Relaxed structures: TaNbMoP3

In TaNbMoP3, one Ta atom in 4 was replaced by Hf or W. All runs used one cell of 24 atoms, in which the atoms and the lattice relaxed.

Hf substituting for Ta in TaNbMoP3 (P3m1), 1 in 4, relaxed in r2SCAN (VASP):
{"group": "P3m1", "cell": {"a": 6.609, "c": 9.856}, "sites": [["Hf", "1b", "1/3", "2/3", 0.0021], ["Mo", "1b", "1/3", "2/3", 0.3335], ["Mo", "3d", 0.3328, 0.1664, 0.3342], ["Nb", "1b", "1/3", "2/3", 0.6636], ["Nb", "3d", 0.3341, 0.1671, 0.6619], ["P", "1a", 0, 0, 0.1729], ["P", "1a", 0, 0, 0.4939], ["P", "1a", 0, 0, 0.8338], ["P", "3d", 0.0001, 0.5, 0.4942], ["P", "3d", 0.5017, 0.0034, 0.1767], ["P", "3d", 0.502, 0.004, 0.8301], ["Ta", "3d", 0.3328, 0.1664, 0.0031]]}

Hf substituting for Ta in TaNbMoP3 (P3m1), 1 in 4, relaxed in PBEsol (VASP):
{"group": "P3m1", "cell": {"a": 6.533, "c": 9.857}, "sites": [["Hf", "1b", "1/3", "2/3", 0.0023], ["Mo", "1b", "1/3", "2/3", 0.3337], ["Mo", "3d", 0.3326, 0.1663, 0.3344], ["Nb", "1b", "1/3", "2/3", 0.6635], ["Nb", "3d", 0.334, 0.167, 0.6619], ["P", "1a", 0, 0, 0.173], ["P", "1a", 0, 0, 0.4942], ["P", "1a", 0, 0, 0.8332], ["P", "3d", 0.0003, 0.5001, 0.4943], ["P", "3d", 0.5016, 0.0032, 0.1766], ["P", "3d", 0.5019, 0.0038, 0.8298], ["Ta", "3d", 0.3332, 0.1666, 0.003]]}

W substituting for Ta in TaNbMoP3 (P3m1), 1 in 4, relaxed in r2SCAN (VASP):
{"group": "P3m1", "cell": {"a": 6.58, "c": 9.768}, "sites": [["Mo", "1b", "1/3", "2/3", 0.3327], ["Mo", "3d", 0.3341, 0.167, 0.3322], ["Nb", "1b", "1/3", "2/3", 0.663], ["Nb", "3d", 0.3329, 0.1664, 0.6644], ["P", "1a", 0, 0, 0.1728], ["P", "1a", 0, 0, 0.4937], ["P", "1a", 0, 0, 0.834], ["P", "3d", 0.0028, 0.5014, 0.1701], ["P", "3d", 0.0028, 0.5014, 0.8361], ["P", "3d", 0.5001, 0.0003, 0.4937], ["Ta", "3d", 0.3339, 0.1669, 0.0035], ["W", "1b", "1/3", "2/3", 0.004]]}

W substituting for Ta in TaNbMoP3 (P3m1), 1 in 4, relaxed in PBEsol (VASP):
{"group": "P3m1", "cell": {"a": 6.511, "c": 9.765}, "sites": [["Mo", "1b", "1/3", "2/3", 0.3329], ["Mo", "3d", 0.3341, 0.167, 0.3324], ["Nb", "1b", "1/3", "2/3", 0.6629], ["Nb", "3d", 0.333, 0.1665, 0.6644], ["P", "1a", 0, 0, 0.173], ["P", "1a", 0, 0, 0.4939], ["P", "1a", 0, 0, 0.8335], ["P", "3d", 0.0026, 0.5013, 0.1705], ["P", "3d", 0.0026, 0.5013, 0.8353], ["P", "3d", 0.5002, 0.0004, 0.494], ["Ta", "3d", 0.3336, 0.1668, 0.0034], ["W", "1b", "1/3", "2/3", 0.0037]]}
